Relaxed structures: GeSi2O6

The amount of B in GeSi2O6 was varied, by putting it in place of one Si atom in cells of 36 and 18 atoms. In each cell the atoms and the lattice relaxed.

B substituting for Si in GeSi2O6 (C2), 12.5% B, spin-polarized, relaxed in PBEsol (Quantum ESPRESSO):
36
Lattice="0.0667 4.8521 5.4452 -0.024 -4.8337 5.4293 8.6225 0.08 0.0334" pbc="T T T"
O 3.608 0.806 1.327
O 5.491 -1.161 2.067
O 1.389 1.198 2.063
Ge 4.221 -0.13 2.686
Ge 0.117 2.263 2.664
O 7.465 1.315 3.31
O 3.107 -1.24 3.448
O 4.883 0.954 3.891
O 0.529 -1.585 4.006
O 0.633 3.283 3.993
Si 6.329 1.425 4.477
Si 6.282 -3.436 4.58
Si 1.98 -1.196 4.631
Si 2.034 3.802 4.641
O 6.177 2.947 5.029
O 6.157 -1.905 5.089
O 1.747 -4.379 5.232
O 1.837 0.332 5.173
O 6.772 -4.342 5.838
O 6.778 0.524 5.762
O 2.49 2.816 5.85
O 2.408 -2.167 5.87
B 2.258 -3.544 6.321
Si 6.684 -0.992 6.328
Si 6.668 3.804 6.326
Si 2.369 1.289 6.374
O 8.157 -1.467 6.828
O 3.841 0.811 6.854
O 8.104 3.266 6.868
O 5.667 -1.139 7.597
O 1.34 1.187 7.632
Ge 4.392 -0.126 8.214
Ge 8.673 2.303 8.205
O 7.41 1.267 8.797
O 3.127 -1.107 8.888
O 4.895 0.94 9.491

B substituting for Si in GeSi2O6 (C2), 25% B, spin-polarized, relaxed in PBEsol (Quantum ESPRESSO):
18
Lattice="-0.1036 -4.7732 -0.0193 -4.248 2.2955 0.002 -0.0202 -0.0447 -10.7463" pbc="T T T"
O -1.955 0.201 -10.27
B -2.071 -1.195 -9.882
O -0.725 -1.647 -9.506
O -3.005 -1.356 -8.761
Ge -4.315 -0.315 -8.194
O -1.234 -3.667 -7.456
O -3.719 0.758 -6.947
Si -2.404 -3.535 -6.338
O -2.59 -2.015 -5.795
O -1.89 0.357 -5.007
Si -2.03 -1.179 -4.515
O -0.574 -1.726 -4.044
O -3.005 -1.328 -3.215
Ge -4.27 -0.286 -2.624
O -1.236 -3.6 -1.904
O -3.719 0.863 -1.441
Si -2.404 -3.524 -0.766
O -2.55 -1.984 -0.228
